LaZn5P (P4/mmm)

LaZn5P was modelled from LaPd5P (P4/mmm) by replacing Pd by Zn.

Our DFT code relaxed the cell in r2SCAN, with our DFT code's soft PAW datasets, plane waves to 500 eV, Gaussian smearing of 0.1 eV. A copy was also relaxed with the hybrid HSE06 (our DFT code), PBEsol (our DFT code) and the hybrid HISS+SOC (our DFT code).

Computing times, on virtual CPUs of a shared AMD EPYC server
Method | k-points | One run
r2SCAN (our DFT code) | 9×9×5 | 42 s on 1 CPU
r2SCAN (GPAW) | 9×9×5 | not given
PBEsol (our DFT code) | 9×9×5 | 32 s on 1 CPU
r2SCAN+SOC (our DFT code) | 9×9×5 | 69 s on 1 CPU
HSE06 (our DFT code) | 7×7×4 | 38 s on 4 CPUs
HISS+SOC (our DFT code) | 7×7×4 | 2.1 min on 12 CPUs
One run is the wall time to compute the 7-atom cell from scratch, at fixed geometry with those k-points, plus any analysis of its bands, orbitals and charges, which differs between methods.

A machine-learned potential finds that this structure, once disturbed, distorts and gains at least 93 meV per atom. The formation energy's elemental references include orthorhombic P. HSE06 tends to make a metal's bands too wide and its moments too large, so a GGA is often nearer to measurement. HISS+SOC tends to make a metal's bands too wide and its moments too large, so a GGA is often nearer to measurement. HISS is a doubly range-separated hybrid on PBE, with exact exchange only at middle range. The density of states is a broadened average over interpolated bands, and can be 20% or more from the value at the Fermi level itself.

The crystal is tetragonal, P4/mmm (No. 123), with a = 4.150 Å, c = 8.135 Å. Its sites are P 1d (1/2, 1/2, 1/2); Zn 1c (1/2, 1/2, 0), 4i (0, 1/2, 0.304); La 1a (0, 0, 0).

Property | r2SCAN | HSE06 | PBEsol | HISS+SOC
Formation energy (eV/atom) | 0.016 | −0.027 | 0.033 | n/a
Volume per atom (Å³) | 20.02 | 20.66 | 19.34 | 20.51
Bulk modulus (GPa) | n/a | 55 | n/a | n/a
Density of states at E_F (states/eV per atom) | 0.56 | 0.42 | 0.64 | 0.40
Highest phonon at Γ (cm⁻¹) | n/a | 201 | 208 | n/a

It has no band gap in r2SCAN. It has none in HSE06 or HISS+SOC either.

At 0 K, PBEsol finds it unstable, with imaginary vibration at the zone centre (down to 107i cm⁻¹).